Relaxed structures: ZrBr3

The amount of Ti in ZrBr3 was varied, by putting it in place of one Zr atom in cells of 24 and 16 atoms. In each cell the atoms and the lattice relaxed.

ZrBr3 (P63/mcm), relaxed in LDA (SIESTA):
{"group": "P6_3/mcm", "cell": {"a": 6.395, "c": 6.062}, "sites": [["Br", "6g", 0, 0.341, 0.25], ["Zr", "2b", 0, 0, 0]]}

Ti substituting for Zr in ZrBr3 (P63/mcm), 16.7% Ti, spin-polarized, relaxed in PBE+D3(BJ) (GPAW):
{"group": "R-3m", "cell": {"a": 11.597, "c": 18.473}, "sites": [["Br", "18h", 0.1076, 0.2152, 0.9196], ["Br", "18h", 0.1093, 0.2187, 0.5837], ["Br", "18h", 0.1093, 0.2187, 0.2489], ["Ti", "3a", 0, 0, 0], ["Zr", "3b", 0, 0, 0.5], ["Zr", "6c", 0, 0, 0.1634], ["Zr", "6c", 0, 0, 0.332]]}

Ti substituting for Zr in ZrBr3 (P63/mcm), 16.7% Ti, spin-polarized, relaxed in LDA (SIESTA):
{"group": "R-3m", "cell": {"a": 11.049, "c": 18.12}, "sites": [["Br", "18h", 0.1062, 0.5531, 0.2505], ["Br", "18h", 0.1065, 0.5533, 0.9152], ["Br", "18h", 0.1107, 0.5553, 0.5872], ["Ti", "3a", 0, 0, 0], ["Zr", "3b", 0, 0, 0.5], ["Zr", "6c", 0, 0, 0.1632], ["Zr", "6c", 0, 0, 0.3322]]}

Ti substituting for Zr in ZrBr3 (P63/mcm), 25% Ti, spin-polarized, relaxed in PBE+D3(BJ) (GPAW):
{"group": "P-31m", "cell": {"a": 6.68, "c": 12.273}, "sites": [["Br", "6k", 0, 0.3232, 0.8794], ["Br", "6k", 0, 0.3282, 0.374], ["Ti", "1a", 0, 0, 0], ["Zr", "1b", 0, 0, 0.5], ["Zr", "2e", 0, 0, 0.2449]]}

Ti substituting for Zr in ZrBr3 (P63/mcm), 25% Ti, spin-polarized, relaxed in LDA (SIESTA):
{"group": "P-31m", "cell": {"a": 6.368, "c": 12.027}, "sites": [["Br", "6k", 0, 0.3343, 0.8808], ["Br", "6k", 0, 0.3406, 0.3736], ["Ti", "1a", 0, 0, 0], ["Zr", "1b", 0, 0, 0.5], ["Zr", "2e", 0, 0, 0.2449]]}
